Computed properties of HfMoS2Te2 (P-6m2)

HfMoS2Te2 was built from TiMoS2Te2 (P-6m2; itself made from MoTe2 by substitution) by replacing Ti by Hf.

Method
VASP relaxed the cell in r2SCAN+rVV10, with PBE PAW potentials (S, Mo_sv, Te, Hf_pv), a 450 eV cutoff, Gaussian smearing of 0.1 eV. That geometry also served for the hybrid HSE06 (VASP), RPA@r2SCAN (VASP) and the hybrid HSE12 (VASP).

Computing times, on virtual CPUs of a shared AMD EPYC server
Method | k-points | One run
r2SCAN+rVV10 (VASP) | 14×14×3 | not given
SCAN (GPAW) | 14×14×3 | 4.2 min on 4 CPUs
HSE06 (VASP) | 14×14×4 | not given
HSE12 (VASP) | 14×14×4 | not given
RPA@r2SCAN (VASP) | n/a | not given
One run is the wall time to compute the 6-atom cell from scratch, at fixed geometry with those k-points, plus any analysis of its bands, orbitals and charges, which differs between methods. HSE06 (VASP) takes its exact exchange from every second k-point along each axis. HSE12 (VASP) takes its exact exchange from every second k-point along each axis. The RPA's time for a cell covers about twenty starts of its program, on the primitive cell and several k-meshes, which count as one run.

The formation energy's elemental references include the S8 molecule. The RPA's numerical error is about 5 meV per atom in a crystal with a clear gap and 15 in one without, or at times three times that, so it doesn't resolve smaller differences. HSE06 tends to make a metal's bands too wide and its moments too large, so a GGA is often nearer to measurement. HSE12 tends to make a metal's bands too wide and its moments too large, so a GGA is often nearer to measurement. HSE12 is a refit of the screened hybrid HSE06, with more exact exchange. The density of states is a broadened average over interpolated bands, and can be 20% or more from the value at the Fermi level itself.

Properties
Formation energy (eV/atom): r2SCAN+rVV10 gives −0.702, RPA@r2SCAN gives −0.676
Volume per atom (Å³): r2SCAN+rVV10 gives 22.38
Density of states at E_F (states/eV per atom): r2SCAN+rVV10 gives 0.55, HSE06 gives 0.43, HSE12 gives 0.38

It has no band gap in r2SCAN+rVV10, and the states at the Fermi level are mainly Te p and Hf d. It has none in HSE06 or HSE12 either.

Structure
The crystal is hexagonal (P-6m2). Its primitive cell in POSCAR format:
HfMoS2Te2
1.0
3.3203 0 0
-1.6602 2.8755 0
0 0 14.0658
S Hf Mo Te
2 1 1 2
Direct
0 0 0.3926
0 0 0.6074
0 0 0
0.3333 0.6667 0.5
0.3333 0.6667 0.8435
0.3333 0.6667 0.1565